Relaxed structures: RuCoSi4

In RuCoSi4, every Ru atom was replaced by Ni, Pd or Ir. Each began in the structure of RuCoSi4, and the atoms and the lattice relaxed within its symmetry.

RuCoSi4 (P4/mmm), unstable to distortion according to a learned potential, relaxed in PBE (VASP):
{"group": "P4/mmm", "cell": {"a": 3.75, "c": 5.935}, "sites": [["Co", "1a", 0, 0, 0], ["Ru", "1d", 0.5, 0.5, 0.5], ["Si", "4i", 0, 0.5, 0.2266]]}

PdCoSi4 (P4/mmm), relaxed in PBEsol (Quantum ESPRESSO):
{"group": "P4/mmm", "cell": {"a": 3.787, "c": 5.84}, "sites": [["Co", "1a", 0, 0, 0], ["Pd", "1d", 0.5, 0.5, 0.5], ["Si", "4i", 0, 0.5, 0.226]]}

PdCoSi4 (P4/mmm), relaxed in PBE (VASP):
{"group": "P4/mmm", "cell": {"a": 3.819, "c": 5.921}, "sites": [["Co", "1a", 0, 0, 0], ["Pd", "1d", 0.5, 0.5, 0.5], ["Si", "4i", 0, 0.5, 0.2254]]}

IrCoSi4 (P4/mmm), relaxed in PBEsol (Quantum ESPRESSO):
{"group": "P4/mmm", "cell": {"a": 3.802, "c": 5.717}, "sites": [["Co", "1a", 0, 0, 0], ["Ir", "1d", 0.5, 0.5, 0.5], ["Si", "4i", 0, 0.5, 0.2278]]}
